Relaxed structures: InGaAl2O6

In InGaAl2O6, one Al atom in 8 was replaced by Ti, Cd or Sn. All runs used one cell of 40 atoms, in which the atoms and the lattice relaxed.

Ti substituting for Al in InGaAl2O6 (P-3m1), 1 in 8, spin-polarized, relaxed in PBEsol (VASP):
{"group": "P3m1", "cell": {"a": 6.373, "c": 11.88}, "sites": [["Al", "1b", "1/3", "2/3", 0.7422], ["Al", "3d", 0.3342, 0.1671, 0.7426], ["Al", "3d", 0.501, 0.0021, 0.2577], ["Ga", "1c", "2/3", "1/3", 0.5008], ["Ga", "3d", 0.1673, 0.3347, 0.5033], ["In", "1c", "2/3", "1/3", 0.0007], ["In", "3d", 0.1675, 0.3351, 0.9969], ["O", "1a", 0, 0, 0.0909], ["O", "1a", 0, 0, 0.4246], ["O", "1b", "1/3", "2/3", 0.5813], ["O", "1b", "1/3", "2/3", 0.902], ["O", "1c", "2/3", "1/3", 0.2571], ["O", "1c", "2/3", "1/3", 0.7424], ["O", "3d", 0.0011, 0.5006, 0.097], ["O", "3d", 0.1666, 0.3333, 0.742], ["O", "3d", 0.171, 0.3421, 0.2576], ["O", "3d", 0.3351, 0.1675, 0.903], ["O", "3d", 0.3354, 0.1677, 0.5815], ["O", "3d", 0.5001, 0.0002, 0.4185], ["Ti", "1a", 0, 0, 0.2573]]}

Cd substituting for Al in InGaAl2O6 (P-3m1), 1 in 8, spin-polarized, relaxed in PBEsol (VASP):
{"group": "P3m1", "cell": {"a": 6.41, "c": 11.916}, "sites": [["Al", "1b", "1/3", "2/3", 0.7426], ["Al", "3d", 0.3331, 0.1665, 0.7427], ["Al", "3d", 0.5006, 0.0012, 0.2571], ["Cd", "1a", 0, 0, 0.2572], ["Ga", "1c", "2/3", "1/3", 0.5011], ["Ga", "3d", 0.1693, 0.3387, 0.5036], ["In", "1c", "2/3", "1/3", 0.9978], ["In", "3d", 0.1686, 0.3372, 0.9962], ["O", "1a", 0, 0, 0.0796], ["O", "1a", 0, 0, 0.4358], ["O", "1b", "1/3", "2/3", 0.5822], ["O", "1b", "1/3", "2/3", 0.9015], ["O", "1c", "2/3", "1/3", 0.2571], ["O", "1c", "2/3", "1/3", 0.7425], ["O", "3d", 0.1673, 0.3345, 0.7425], ["O", "3d", 0.1864, 0.3727, 0.2584], ["O", "3d", 0.3347, 0.1674, 0.9013], ["O", "3d", 0.3348, 0.1674, 0.5838], ["O", "3d", 0.5017, 0.0035, 0.0924], ["O", "3d", 0.5026, 0.0053, 0.423]]}

Sn substituting for Al in InGaAl2O6 (P-3m1), 1 in 8, relaxed in PBEsol (VASP):
{"group": "P3m1", "cell": {"a": 6.419, "c": 11.924}, "sites": [["Al", "1b", "1/3", "2/3", 0.7427], ["Al", "3d", 0.3345, 0.1672, 0.7428], ["Al", "3d", 0.5018, 0.0035, 0.2574], ["Ga", "1c", "2/3", "1/3", 0.5011], ["Ga", "3d", 0.1685, 0.3369, 0.5063], ["In", "1c", "2/3", "1/3", 0.9985], ["In", "3d", 0.1684, 0.3369, 0.9948], ["O", "1a", 0, 0, 0.085], ["O", "1a", 0, 0, 0.4303], ["O", "1b", "1/3", "2/3", 0.5821], ["O", "1b", "1/3", "2/3", 0.9013], ["O", "1c", "2/3", "1/3", 0.2568], ["O", "1c", "2/3", "1/3", 0.7428], ["O", "3d", 0.1671, 0.3343, 0.7421], ["O", "3d", 0.1808, 0.3617, 0.2572], ["O", "3d", 0.3342, 0.1671, 0.902], ["O", "3d", 0.3344, 0.1672, 0.583], ["O", "3d", 0.5008, 0.0016, 0.0942], ["O", "3d", 0.5018, 0.0035, 0.4208], ["Sn", "1a", 0, 0, 0.2577]]}
